Computed properties of MnMoIr6 (P-6m2)

This crystal was derived from MoIr3 (P63/mmc) by making a 1 + 1 superlattice of Mo and Mn (0001) planes.

The geometry is from r2SCAN (VASP, 500 eV cutoff) under symmetry constraints. Single-point runs followed with WC (GPAW). Values from PBEsol (VASP) and the machine-learned potential PET-OMat-S follow a separate relaxation.

Computing times, on virtual CPUs of a shared Intel Xeon server
Method | k-points | One run
r2SCAN (VASP) | 9×8×8 | not given
r2SCAN (GPAW) | 9×8×8 | 4.7 min on 8 CPUs
PBEsol (VASP) | 9×8×8 | not given
WC (GPAW) | 9×8×8 | 3 min on 4 CPUs
TM (VASP) | 9×8×8 | not given
MS2 (VASP) | 9×8×8 | not given
PET-OMat-S | n/a | under 1 s on 1 CPU
PBEsol+DMFT (w2dynamics) | 8×8×8 | not given
One run is the wall time to compute the 8-atom cell from scratch, at fixed geometry with those k-points, plus any analysis of its bands, orbitals and charges, which differs between methods. DMFT's k-points and times are for primitive cells, which can have fewer atoms, and one run covers its bands and all the iterations of its loop.

r2SCAN tends to overstate a metal's moments. The formation energy's elemental references include antiferromagnetic fcc Mn. The density of states is a broadened average over interpolated bands, and can be 20% or more from the value at the Fermi level itself. The spins were started parallel, and another order may lie lower.

The crystal is hexagonal, P-6m2 (No. 187), with a = 5.485 Å, c = 4.380 Å. Its sites are Mn 1d (1/3, 2/3, 1/2); Mo 1e (2/3, 1/3, 0); Ir 3k (0.3320, 0.1660, 1/2), 3j (0.1674, 0.3347, 0).

Formation energy (eV/atom): r2SCAN gives −0.290, PBEsol gives −0.242, PET-OMat-S gives −0.264
Spin moment per atom (μB): r2SCAN gives 0.35, PBEsol gives 0.28, WC gives 0.29
Volume per atom (Å³): r2SCAN gives 14.26, PBEsol gives 13.89, PET-OMat-S gives 14.30
Bulk modulus (GPa): PET-OMat-S gives 274
Density of states within 0.4 eV of E_F (states/eV per atom): r2SCAN gives 0.73, PBEsol gives 0.79, WC gives 0.81

It has no band gap in r2SCAN, and the states at the Fermi level are mainly Ir d. Dynamical mean-field theory (PBEsol+DMFT in w2dynamics; U = 6 eV and J = 0.76 eV on Mn d; U = 3.2 eV and J = 0.53 eV on Mo d) describes the paramagnet at 600 K. Such results depend on U and J. The paramagnet is a bad metal, in which d electrons of Mn scatter too strongly to form quasiparticles, so it has no mass enhancement. It has unscreened d moments of up to 2.5 μB.

At 0 K, PET-OMat-S finds no imaginary vibration in a supercell of 64 atoms.